Orthorhombic Hf4Bi3Sb5 from first principles

This crystal was built from HfSb2 (P4/nmm) by replacing 37.5% of the Sb by Bi in an ordered pattern.

Our DFT code relaxed the cell in r2SCAN, with our DFT code's soft PAW datasets, plane waves to 500 eV, Gaussian smearing of 0.1 eV. A copy was also relaxed with the hybrid HSE06 (our DFT code) and PBEsol (our DFT code).

Computing times, on virtual CPUs of a shared AMD EPYC server
Method | k-points | One run
r2SCAN (our DFT code) | 5×5×5 | 3.1 min on 1 CPU
r2SCAN (VASP) | 5×5×5 | not given
PBEsol (our DFT code) | 5×5×5 | 97 s on 1 CPU
OFR2 (VASP) | 5×5×5 | not given
r2SCAN+SOC (our DFT code) | 5×5×5 | 2.2 min on 4 CPUs
HSE06 (our DFT code) | 5×5×5 | 2 min on 12 CPUs
HSE12s+SOC (our DFT code) | 5×5×5 | 19 min on 16 CPUs
One run is the wall time to compute the 12-atom cell from scratch, at fixed geometry with those k-points, plus any analysis of its bands, orbitals and charges, which differs between methods.

HSE06 tends to make a metal's bands too wide and its moments too large, so a GGA is often nearer to measurement. The density of states is a broadened average over interpolated bands, and can be 20% or more from the value at the Fermi level itself.

data_Hf4Bi3Sb5
_symmetry_space_group_name_H-M 'Fmm2'
_symmetry_Int_Tables_number 42
_cell_length_a 8.391
_cell_length_b 8.394
_cell_length_c 17.194
_cell_angle_alpha 90
_cell_angle_beta 90
_cell_angle_gamma 90
loop_
_atom_site_label
_atom_site_fract_x
_atom_site_fract_y
_atom_site_fract_z
Sb1 0 0 0
Bi1 0 0 0.5002
Sb2 0.25 0.25 0.0001
Bi2 0 0.247 0.3101
Sb3 0.2526 0 0.1897
Hf1 0 0.2445 0.1318
Hf2 0.2552 0 0.3682

Property | Method and value
Formation energy (eV/atom) | r2SCAN gives −0.273, HSE06 gives −0.328, PBEsol gives −0.288
Volume per atom (Å³) | r2SCAN gives 25.23, HSE06 gives 24.98, PBEsol gives 24.53
Density of states within 0.4 eV of E_F (states/eV per atom) | r2SCAN gives 0.34, HSE06 gives 0.30, PBEsol gives 0.36

It has no band gap in r2SCAN, and the states at the Fermi level are mainly Hf d and Sb p. It has none in HSE06 or HSE12s+SOC either. With 7×7×7 k-points in place of 5×5×5, r2SCAN gives a density of states within 0.4 eV of E_F of 0.37 states/eV per atom.

At 0 K, the machine-learned potential PET-MAD-S 1.6 finds no imaginary vibration in a supercell of 48 atoms. Its r2SCAN energy of mixing from HfSb2 and HfBi2 in the P4/nmm structure is +4 meV/atom.